Relaxed structures: VS2

In VS2, every V atom was replaced by Nb or Mo. Each began in the structure of VS2, and the atoms and the lattice relaxed within its symmetry.

VS2 (P63mc), relaxed in r2SCAN+D3(BJ) (VASP):
{"group": "P6_3mc", "cell": {"a": 3.172, "c": 11.723}, "sites": [["S", "2a", 0, 0, 0.1236], ["S", "2b", "1/3", "2/3", 0.8764], ["V", "2b", "1/3", "2/3", 0.4999]]}

VS2 (P63mc), relaxed in BEEF-vdW (VASP):
{"group": "P6_3mc", "cell": {"a": 3.198, "c": 12.648}, "sites": [["S", "2a", 0, 0, 0.1157], ["S", "2b", "1/3", "2/3", 0.8843], ["V", "2b", "1/3", "2/3", 0.5]]}

VS2 (P63mc), relaxed in LDA (SIESTA):
{"group": "P6_3mc", "cell": {"a": 3.105, "c": 11.282}, "sites": [["S", "2a", 0, 0, 0.1304], ["S", "2b", "1/3", "2/3", 0.8697], ["V", "2b", "1/3", "2/3", 0.4999]]}

NbS2 (P63mc), relaxed in r2SCAN+D3(BJ) (VASP):
{"group": "P6_3mc", "cell": {"a": 3.365, "c": 11.939}, "sites": [["Nb", "2b", "1/3", "2/3", 0.4999], ["S", "2a", 0, 0, 0.128], ["S", "2b", "1/3", "2/3", 0.8721]]}

NbS2 (P63mc), relaxed in rev-vdW-DF2 (VASP):
{"group": "P6_3mc", "cell": {"a": 3.345, "c": 11.939}, "sites": [["Nb", "2b", "1/3", "2/3", 0.4999], ["S", "2a", 0, 0, 0.1302], ["S", "2b", "1/3", "2/3", 0.8699]]}

NbS2 (P63mc), relaxed in BEEF-vdW (VASP):
{"group": "P6_3mc", "cell": {"a": 3.384, "c": 12.824}, "sites": [["Nb", "2b", "1/3", "2/3", 0.5], ["S", "2a", 0, 0, 0.1203], ["S", "2b", "1/3", "2/3", 0.8798]]}

NbS2 (P63mc), relaxed in LDA (SIESTA):
{"group": "P6_3mc", "cell": {"a": 3.291, "c": 11.551}, "sites": [["Nb", "2b", "1/3", "2/3", 0.4999], ["S", "2a", 0, 0, 0.1344], ["S", "2b", "1/3", "2/3", 0.8657]]}

MoS2 (P63mc), unstable to distortion according to a learned potential, relaxed in r2SCAN+D3(BJ) (VASP) (doubtful):
{"group": "P6_3mc", "cell": {"a": 3.206, "c": 11.922}, "sites": [["Mo", "2b", "1/3", "2/3", 0.5], ["S", "2a", 0, 0, 0.1301], ["S", "2b", "1/3", "2/3", 0.8699]]}

MoS2 (P63mc), unstable to distortion according to a learned potential, relaxed in rev-vdW-DF2 (VASP):
{"group": "P6_3mc", "cell": {"a": 3.176, "c": 11.999}, "sites": [["Mo", "2b", "1/3", "2/3", 0.5001], ["S", "2a", 0, 0, 0.1324], ["S", "2b", "1/3", "2/3", 0.8675]]}

MoS2 (P63mc), unstable to distortion according to a learned potential, relaxed in BEEF-vdW (VASP):
{"group": "P6_3mc", "cell": {"a": 3.214, "c": 12.896}, "sites": [["Mo", "2b", "1/3", "2/3", 0.5], ["S", "2a", 0, 0, 0.1223], ["S", "2b", "1/3", "2/3", 0.8777]]}

MoS2 (P63mc), unstable to distortion according to a learned potential, relaxed in LDA (SIESTA):
{"group": "P6_3mc", "cell": {"a": 3.13, "c": 11.548}, "sites": [["Mo", "2b", "1/3", "2/3", 0.5002], ["S", "2a", 0, 0, 0.1372], ["S", "2b", "1/3", "2/3", 0.8626]]}

MoS2 (P63mc), held on the lattice of VS2, relaxed in r2SCAN+D3(BJ) (VASP):
{"group": "P6_3mc", "cell": {"a": 3.172, "c": 11.719}, "sites": [["Mo", "2b", "1/3", "2/3", 0.5001], ["S", "2a", 0, 0, 0.1333], ["S", "2b", "1/3", "2/3", 0.8666]]}

MoS2 (P63mc), held on the lattice of VS2, relaxed in rev-vdW-DF2 (VASP):
{"group": "P6_3mc", "cell": {"a": 3.16, "c": 11.713}, "sites": [["Mo", "2b", "1/3", "2/3", 0.5001], ["S", "2a", 0, 0, 0.1357], ["S", "2b", "1/3", "2/3", 0.8642]]}

MoS2 (P63mc), held on the lattice of VS2, relaxed in BEEF-vdW (VASP):
{"group": "P6_3mc", "cell": {"a": 3.198, "c": 12.643}, "sites": [["Mo", "2b", "1/3", "2/3", 0.5], ["S", "2a", 0, 0, 0.1253], ["S", "2b", "1/3", "2/3", 0.8747]]}

MoS2 (P63mc), held on the lattice of VS2, relaxed in LDA (SIESTA):
{"group": "P6_3mc", "cell": {"a": 3.105, "c": 11.283}, "sites": [["Mo", "2b", "1/3", "2/3", 0.5002], ["S", "2a", 0, 0, 0.1406], ["S", "2b", "1/3", "2/3", 0.8591]]}
